Relaxed structures: Tl2O

One point defect at a time was put into Tl2O: Tl vacancy (site 1 of 2); Tl vacancy (site 2 of 2); Cu interstitial. The perfect cell has 24 atoms. Its lattice was held, and the atoms relaxed.

A neutral Tl vacancy (site 1 of 2) in Tl2O (R-3m), 24-atom cell, spin-polarized, relaxed in r2SCAN+rVV10:
{"group": "R3m", "cell": {"a": 7.006, "c": 38.272}, "sites": [["O", "3a", 0, 0, 0.4173], ["O", "3a", 0, 0, 0.5838], ["O", "9b", 0.1677, 0.3354, 0.7487], ["O", "9b", 0.1818, 0.3636, 0.92], ["Tl", "3a", 0, 0, 0.1217], ["Tl", "3a", 0, 0, 0.2884], ["Tl", "3a", 0, 0, 0.7092], ["Tl", "9b", 0.0019, 0.5009, 0.8782], ["Tl", "9b", 0.1677, 0.3353, 0.4556], ["Tl", "9b", 0.1678, 0.3356, 0.0429], ["Tl", "9b", 0.1688, 0.3376, 0.6222]]}

A neutral Tl vacancy (site 1 of 2) in Tl2O (R-3m), 24-atom cell, spin-polarized, relaxed in rVV10:
{"group": "R3m", "cell": {"a": 7.22, "c": 38.067}, "sites": [["O", "3a", 0, 0, 0.4178], ["O", "3a", 0, 0, 0.5828], ["O", "9b", 0.1674, 0.3348, 0.7494], ["O", "9b", 0.1821, 0.3642, 0.9192], ["Tl", "3a", 0, 0, 0.1226], ["Tl", "3a", 0, 0, 0.2904], ["Tl", "3a", 0, 0, 0.7091], ["Tl", "9b", 0.0037, 0.5018, 0.8774], ["Tl", "9b", 0.1674, 0.3349, 0.4568], ["Tl", "9b", 0.1675, 0.3349, 0.0427], ["Tl", "9b", 0.1702, 0.3403, 0.6215]]}

A neutral Tl vacancy (site 2 of 2) in Tl2O (R-3m), 24-atom cell, spin-polarized, relaxed in r2SCAN+rVV10:
{"group": "R3m", "cell": {"a": 7.006, "c": 38.272}, "sites": [["O", "3a", 0, 0, 0.4172], ["O", "3a", 0, 0, 0.5815], ["O", "9b", 0.0007, 0.5004, 0.5827], ["O", "9b", 0.1818, 0.3635, 0.7535], ["Tl", "3a", 0, 0, 0.1217], ["Tl", "3a", 0, 0, 0.289], ["Tl", "3a", 0, 0, 0.8766], ["Tl", "9b", 0.0011, 0.5006, 0.7115], ["Tl", "9b", 0.0014, 0.5007, 0.2888], ["Tl", "9b", 0.0016, 0.5008, 0.8761], ["Tl", "9b", 0.1688, 0.3377, 0.4554]]}

A neutral Tl vacancy (site 2 of 2) in Tl2O (R-3m), 24-atom cell, spin-polarized, relaxed in rVV10:
{"group": "R3m", "cell": {"a": 7.22, "c": 38.067}, "sites": [["O", "3a", 0, 0, 0.4168], ["O", "3a", 0, 0, 0.5826], ["O", "9b", 0.1669, 0.3338, 0.9157], ["O", "9b", 0.1821, 0.3641, 0.7533], ["Tl", "3a", 0, 0, 0.1242], ["Tl", "3a", 0, 0, 0.2893], ["Tl", "3a", 0, 0, 0.8758], ["Tl", "9b", 0.0001, 0.5001, 0.8755], ["Tl", "9b", 0.0002, 0.5001, 0.2895], ["Tl", "9b", 0.0027, 0.5014, 0.7112], ["Tl", "9b", 0.1698, 0.3395, 0.4552]]}

A neutral Cu interstitial in Tl2O (R-3m), 24-atom cell, relaxed in r2SCAN+rVV10:
25
Lattice="6.0677 3.5032 0.0018 0 -7.0064 0 2.0263 -3.5032 -12.7568" pbc="T T T"
Tl 3.054 -8.687 -11.081
Tl 6.136 -6.936 -11.139
Tl 3.054 -5.185 -11.081
Tl 6.176 -3.433 -11.001
O 4.071 -6.936 -9.63
O 7.12 -5.185 -9.554
O 4.105 -3.433 -9.601
O 7.12 -1.682 -9.554
Tl 5.075 -5.219 -8.138
Tl 5.075 -1.647 -8.138
Tl 2.086 -6.936 -8.024
Tl 2.069 -3.433 -8.028
Tl 5.557 -3.433 -5.355
Tl 2.967 -5.236 -4.657
Tl 2.967 -1.631 -4.657
Tl 5.974 0.07 -4.735
Cu 0.977 -6.936 -3.183
O 0.973 -5.101 -3.184
O 3.981 -3.433 -3.224
O 0.973 -1.765 -3.184
O 4.04 0.07 -3.109
Tl 5.056 -1.727 -1.689
Tl 5.056 1.867 -1.689
Tl 2.041 -3.433 -1.628
Tl 2.435 0.07 -0.99

A neutral Cu interstitial in Tl2O (R-3m), 24-atom cell, relaxed in rVV10:
25
Lattice="6.2527 3.61 0.0018 0 -7.22 0 2.088 -3.61 -12.6884" pbc="T T T"
Tl 6.334 -7.148 -11.09
Tl 3.147 -8.959 -11.043
Tl 3.147 -5.336 -11.043
Tl 6.393 -3.538 -10.935
O 4.191 -7.148 -9.611
O 7.345 -5.353 -9.477
O 4.245 -3.538 -9.546
O 7.345 -1.722 -9.477
Tl 5.222 -5.395 -8.085
Tl 5.222 -1.68 -8.085
Tl 2.156 -7.148 -7.953
Tl 2.141 -3.538 -7.958
Tl 5.671 -3.538 -5.322
Tl 3.049 -5.412 -4.661
Tl 3.049 -1.664 -4.661
Tl 6.154 0.072 -4.731
Cu 1.001 -7.148 -3.175
O 0.996 -5.286 -3.173
O 4.088 -3.538 -3.225
O 0.996 -1.789 -3.173
O 4.169 0.072 -3.077
Tl 5.213 -1.791 -1.653
Tl 5.213 1.936 -1.653
Tl 2.099 -3.538 -1.607
Tl 2.545 0.072 -0.996
